Relaxed structures: KCuC2

In KCuC2, one K atom in 8 was replaced by Na, Rb or Ba. All runs used one cell of 32 atoms, in which the atoms and the lattice relaxed.

Na substituting for K in KCuC2 (P42/mmc), 1 in 8, relaxed in r2SCAN (VASP):
{"group": "I-4m2", "cell": {"a": 9.764, "c": 14.676}, "sites": [["C", "16j", 0.0638, 0.251, 0.6203], ["C", "16j", 0.0639, 0.2375, 0.1131], ["Cu", "16j", 0.243, 0.2501, 0.8859], ["K", "2b", 0, 0, 0.5], ["K", "2c", 0, 0.5, 0.25], ["K", "2d", 0, 0.5, 0.75], ["K", "4e", 0, 0, 0.2486], ["K", "4f", 0, 0.5, 0.0002], ["Na", "2a", 0, 0, 0]]}

Na substituting for K in KCuC2 (P42/mmc), 1 in 8, relaxed in PBEsol (VASP):
{"group": "I-4m2", "cell": {"a": 9.744, "c": 14.504}, "sites": [["C", "16j", 0.0643, 0.2509, 0.6186], ["C", "16j", 0.0643, 0.2382, 0.1119], ["Cu", "16j", 0.2435, 0.2501, 0.8885], ["K", "2b", 0, 0, 0.5], ["K", "2c", 0, 0.5, 0.25], ["K", "2d", 0, 0.5, 0.75], ["K", "4e", 0, 0, 0.2482], ["K", "4f", 0, 0.5, 0], ["Na", "2a", 0, 0, 0]]}

Rb substituting for K in KCuC2 (P42/mmc), 1 in 8, relaxed in r2SCAN (VASP):
{"group": "I-4m2", "cell": {"a": 9.779, "c": 15.277}, "sites": [["C", "16j", 0.0637, 0.2549, 0.1291], ["C", "16j", 0.0638, 0.2495, 0.6264], ["Cu", "16j", 0.247, 0.25, 0.3715], ["K", "2b", 0, 0, 0.5], ["K", "2c", 0, 0.5, 0.25], ["K", "2d", 0, 0.5, 0.75], ["K", "4e", 0, 0, 0.2502], ["K", "4f", 0, 0.5, 0.0004], ["Rb", "2a", 0, 0, 0]]}

Rb substituting for K in KCuC2 (P42/mmc), 1 in 8, relaxed in PBEsol (VASP):
{"group": "I-4m2", "cell": {"a": 9.756, "c": 15.18}, "sites": [["C", "16j", 0.0642, 0.2545, 0.1295], ["C", "16j", 0.0642, 0.2494, 0.627], ["Cu", "16j", 0.2472, 0.25, 0.3708], ["K", "2b", 0, 0, 0.5], ["K", "2c", 0, 0.5, 0.25], ["K", "2d", 0, 0.5, 0.75], ["K", "4e", 0, 0, 0.2504], ["K", "4f", 0, 0.5, 0.0004], ["Rb", "2a", 0, 0, 0]]}

Ba substituting for K in KCuC2 (P42/mmc), 1 in 8, relaxed in r2SCAN (VASP):
{"group": "I-4m2", "cell": {"a": 9.75, "c": 15.116}, "sites": [["Ba", "2a", 0, 0, 0], ["C", "16j", 0.064, 0.2535, 0.621], ["C", "16j", 0.0642, 0.2412, 0.1225], ["Cu", "16j", 0.2433, 0.25, 0.8791], ["K", "2b", 0, 0, 0.5], ["K", "2c", 0, 0.5, 0.25], ["K", "2d", 0, 0.5, 0.75], ["K", "4e", 0, 0, 0.2594], ["K", "4f", 0, 0.5, 0.0016]]}

Ba substituting for K in KCuC2 (P42/mmc), 1 in 8, relaxed in PBEsol (VASP):
{"group": "I-4m2", "cell": {"a": 9.728, "c": 14.941}, "sites": [["Ba", "2a", 0, 0, 0], ["C", "16j", 0.0645, 0.2534, 0.6194], ["C", "16j", 0.0647, 0.2402, 0.1204], ["Cu", "16j", 0.2427, 0.25, 0.882], ["K", "2b", 0, 0, 0.5], ["K", "2c", 0, 0.5, 0.25], ["K", "2d", 0, 0.5, 0.75], ["K", "4e", 0, 0, 0.2593], ["K", "4f", 0, 0.5, 0.0012]]}
